Relaxed structures: Au3Se2

In Au3Se2, every Au atom was replaced by Cu, Sb or Hg. Each began in the structure of Au3Se2, and the atoms and the lattice relaxed within its symmetry.

Sb3Se2 (P-421m), unstable to distortion according to a learned potential, relaxed in PBEsol (VASP):
{"group": "P-42_1m", "cell": {"a": 7.084, "c": 5.718}, "sites": [["Sb", "2a", 0, 0, 0], ["Sb", "4e", 0.1486, 0.6486, 0.757], ["Se", "4e", 0.1954, 0.6954, 0.3213]]}

Sb3Se2 (P-421m), held on the lattice of Au3Se2, relaxed in PBEsol (VASP):
{"group": "P-42_1m", "cell": {"a": 6.726, "c": 4.819}, "sites": [["Sb", "2a", 0, 0, 0], ["Sb", "4e", 0.1432, 0.6432, 0.8502], ["Se", "4e", 0.2428, 0.7428, 0.3828]]}
